Relaxed structures: Cu2AgTaSe4

In Cu2AgTaSe4, one Ta atom in 4 was replaced by Mo or Sn. All runs used one cell of 32 atoms, in which the atoms and the lattice relaxed.

Cu2AgTaSe4 (P-42m), relaxed in PBEsol (GPAW):
{"group": "P-42m", "cell": {"a": 5.652, "c": 6.009}, "sites": [["Ag", "1c", 0, 0, 0.5], ["Cu", "2e", 0, 0.5, 0], ["Se", "4n", 0.2554, 0.2554, 0.773], ["Ta", "1a", 0, 0, 0]]}

Mo substituting for Ta in Cu2AgTaSe4 (P-42m), 1 in 4, spin-polarized, relaxed in PBEsol (GPAW):
{"group": "I-42m", "cell": {"a": 11.278, "c": 12.02}, "sites": [["Ag", "4d", 0, 0.5, 0.25], ["Ag", "4e", 0, 0, 0.2512], ["Cu", "8f", 0, 0.2489, 0], ["Cu", "8g", 0, 0.2501, 0.5], ["Mo", "2a", 0, 0, 0], ["Se", "8i", 0.1263, 0.1263, 0.1121], ["Se", "8i", 0.1283, 0.1283, 0.6133], ["Se", "16j", 0.1278, 0.3719, 0.8864], ["Ta", "2b", 0, 0, 0.5], ["Ta", "4c", 0, 0.5, 0]]}

Sn substituting for Ta in Cu2AgTaSe4 (P-42m), 1 in 4, relaxed in PBEsol (GPAW):
{"group": "I-42m", "cell": {"a": 11.287, "c": 12.068}, "sites": [["Ag", "4d", 0, 0.5, 0.25], ["Ag", "4e", 0, 0, 0.2551], ["Cu", "8f", 0, 0.2507, 0], ["Cu", "8g", 0, 0.2503, 0.5], ["Se", "8i", 0.1288, 0.1288, 0.6121], ["Se", "8i", 0.1336, 0.1336, 0.1205], ["Se", "16j", 0.1277, 0.3722, 0.8865], ["Sn", "2a", 0, 0, 0], ["Ta", "2b", 0, 0, 0.5], ["Ta", "4c", 0, 0.5, 0]]}
